Relaxed structures: BeSe

Shear strain was applied to BeSe between [001] and [110]. The strain is the decrease of the right angle between them, in hundredths of a radian. Only the atoms relaxed in the strained cells.

BeSe (F-43m), +1.5% shear strain between [001] and [110], relaxed in r2SCAN (VASP):
{"group": "Cm", "cell": {"a": 6.284, "b": 3.654, "c": 3.654, "beta": 124.69}, "sites": [["Be", "2a", 0.5, 0.5, 0.0011], ["Se", "2a", 0.25, 0, 0.7489]]}

BeSe (F-43m), +1.5% shear strain between [001] and [110], relaxed in PBEsol (GPAW):
{"group": "Cm", "cell": {"a": 6.251, "b": 3.635, "c": 3.635, "beta": 124.69}, "sites": [["Be", "2a", 0, 0, 0.9987], ["Se", "2a", 0.25, 0.5, 0.2513]]}

BeSe (F-43m), +3% shear strain between [001] and [110], relaxed in r2SCAN (VASP):
{"group": "Cm", "cell": {"a": 6.239, "b": 3.654, "c": 3.654, "beta": 124.11}, "sites": [["Be", "2a", 0.4999, 0.5, 0.002], ["Se", "2a", 0.2501, 0, 0.748]]}

BeSe (F-43m), +3% shear strain between [001] and [110], relaxed in PBEsol (GPAW):
{"group": "Cm", "cell": {"a": 6.207, "b": 3.635, "c": 3.635, "beta": 124.11}, "sites": [["Be", "2a", 0.0001, 0, 0.9975], ["Se", "2a", 0.2499, 0.5, 0.2525]]}

BeSe (F-43m), +4.5% shear strain between [001] and [110], relaxed in r2SCAN (VASP):
{"group": "Cm", "cell": {"a": 6.194, "b": 3.654, "c": 3.655, "beta": 123.54}, "sites": [["Be", "2a", 0.4998, 0.5, 0.003], ["Se", "2a", 0.2502, 0, 0.747]]}

BeSe (F-43m), +4.5% shear strain between [001] and [110], relaxed in PBEsol (GPAW):
{"group": "Cm", "cell": {"a": 6.163, "b": 3.635, "c": 3.636, "beta": 123.54}, "sites": [["Be", "2a", 0.0002, 0, 0.9964], ["Se", "2a", 0.2498, 0.5, 0.2536]]}

BeSe (F-43m), +4.5% shear strain between [001] and [110], relaxed in r2SCAN+rVV10 (VASP):
{"group": "Cm", "cell": {"a": 6.18, "b": 3.645, "c": 3.646, "beta": 123.54}, "sites": [["Be", "2a", 0.0002, 0, 0.9968], ["Se", "2a", 0.2498, 0.5, 0.2532]]}
